Relaxed structures: Al5P3As2

In Al5P3As2, every P atom was replaced by N or Sb. Each began in the structure of Al5P3As2, and the atoms and the lattice relaxed within its symmetry.

Al5P3As2 (I-4m2), relaxed in revPBE (SIESTA):
{"group": "I-4m2", "cell": {"a": 3.991, "c": 28.173}, "sites": [["Al", "2b", 0, 0, 0.5], ["Al", "4e", 0, 0, 0.1049], ["Al", "4e", 0, 0, 0.2983], ["As", "4f", 0, 0.5, 0.5525], ["P", "2d", 0, 0.5, 0.75], ["P", "4f", 0, 0.5, 0.1533]]}

Al5N3As2 (I-4m2), relaxed in revPBE (SIESTA):
{"group": "I-4m2", "cell": {"a": 3.551, "c": 23.837}, "sites": [["Al", "2a", 0, 0, 0], ["Al", "4e", 0, 0, 0.2125], ["Al", "4e", 0, 0, 0.3658], ["As", "4f", 0, 0.5, 0.0669], ["N", "2c", 0, 0.5, 0.25], ["N", "4f", 0, 0.5, 0.6749]]}

Al5Sb3As2 (I-4m2), relaxed in PBE (VASP):
{"group": "I-4m2", "cell": {"a": 4.273, "c": 30.064}, "sites": [["Al", "2b", 0, 0, 0.5], ["Al", "4e", 0, 0, 0.0905], ["Al", "4e", 0, 0, 0.3032], ["As", "4f", 0, 0.5, 0.5451], ["Sb", "2d", 0, 0.5, 0.75], ["Sb", "4f", 0, 0.5, 0.1437]]}

Al5Sb3As2 (I-4m2), relaxed in revPBE (SIESTA):
{"group": "I-4m2", "cell": {"a": 4.308, "c": 30.337}, "sites": [["Al", "2b", 0, 0, 0.5], ["Al", "4e", 0, 0, 0.0912], ["Al", "4e", 0, 0, 0.303], ["As", "4f", 0, 0.5, 0.5454], ["Sb", "2d", 0, 0.5, 0.75], ["Sb", "4f", 0, 0.5, 0.1441]]}
